Relaxed structures: Pt

The crystal structure of Pt was changed from fcc to P63/mmc, bcc or Cmcm. The composition was held, and the atoms and the lattice relaxed within each structure's symmetry.

Pt (Fm-3m), relaxed in N12 (VASP):
{"group": "Fm-3m", "cell": {"a": 3.93}, "sites": [["Pt", "4a", 0, 0, 0]]}

Pt (P63/mmc), relaxed in N12 (VASP):
{"group": "P6_3/mmc", "cell": {"a": 2.76, "c": 9.219}, "sites": [["Pt", "2a", 0, 0, 0], ["Pt", "2c", "1/3", "2/3", 0.25]]}

Pt (P63/mmc), relaxed in LDA (GPAW):
{"group": "P6_3/mmc", "cell": {"a": 2.734, "c": 9.12}, "sites": [["Pt", "2a", 0, 0, 0], ["Pt", "2c", "1/3", "2/3", 0.25]]}

Pt (Im-3m), unstable to distortion according to a learned potential, relaxed in N12 (VASP):
{"group": "Im-3m", "cell": {"a": 3.131}, "sites": [["Pt", "2a", 0, 0, 0]]}

Pt (Im-3m), unstable to distortion according to a learned potential, relaxed in LDA (GPAW):
{"group": "Im-3m", "cell": {"a": 3.098}, "sites": [["Pt", "2a", 0, 0, 0]]}

Pt (Cmcm), relaxed in N12 (VASP):
{"group": "Cmcm", "cell": {"a": 2.729, "b": 4.745, "c": 4.718}, "sites": [["Pt", "4c", 0, 0.1573, 0.75]]}

Pt (Cmcm), relaxed in r2SCAN (VASP):
{"group": "Cmcm", "cell": {"a": 2.727, "b": 4.749, "c": 4.781}, "sites": [["Pt", "4c", 0, 0.1469, 0.75]]}

Pt (Cmcm), relaxed in optB88-vdW (SIESTA):
{"group": "Cmcm", "cell": {"a": 2.759, "b": 4.826, "c": 4.784}, "sites": [["Pt", "4c", 0, 0.1517, 0.75]]}
